Monoclinic SbNbTe5 from first principles

This crystal was modelled from TaNbS5 (Pm; itself made from Ta2O5 by substitution) by replacing S by Te, then replacing Ta by Sb.

The geometry is from PBE (VASP, 500 eV cutoff) under symmetry constraints. Values from the machine-learned potential PET-OMat-S follow a separate relaxation.

Computing times, on virtual CPUs of a shared server
Method | k-points | One run
PBE (VASP) | 7×6×4 | 2.9 min on 6 CPUs
PET-OMat-S | n/a | under 1 s on 1 CPU
One run is the wall time to compute the 7-atom cell from scratch, at fixed geometry with those k-points, plus any analysis of its bands, orbitals and charges, which differs between methods.

An atom moved by 1.5 Å as the cell relaxed, so its bonds may not be those that it was built with. The cell's proportions changed by 41% as it relaxed. A machine-learned potential finds that this structure, once disturbed, distorts and gains at least 98 meV per atom. Spin-orbit coupling is left out of the properties listed below, though the crystal holds Te. In PBE, the valence edge lies off the points of symmetry and was only roughly located, which at times puts the hole mass 10% or more off.

Monoclinic, Pm (No. 6), with a = 7.383 Å, b = 5.927 Å, c = 8.564 Å, β = 98.5°
Te 1b (0.999, 1/2, 0.174), 1b (0.151, 1/2, 0.898), 1a (0.304, 0, 0.113), 1a (0.715, 0, 0.908), 1a (0.811, 0, 0.426)
Nb 1a (0.955, 0, 0.173)
Sb 1a (0.065, 0, 0.808)

Nb has 1 Sb at 3.34 and 5 Te at 2.56 to 2.98 Å.

Band gap (eV): PBE gives 0.55
Formation energy (eV/atom): PBE gives 0.065, PET-OMat-S gives 0.061
Volume per atom (Å³): PBE gives 52.95, PET-OMat-S gives 51.77
Harmonic-mean hole mass (m_e): PBE gives 0.41

In PBE the gap is nearly direct; the valence edge is mainly Te p; the conduction edge is mainly Nb d.

At 0 K, PET-OMat-S finds it unstable, with imaginary vibration at the zone centre (down to 82i cm⁻¹). In PBE it is unstable against its elements.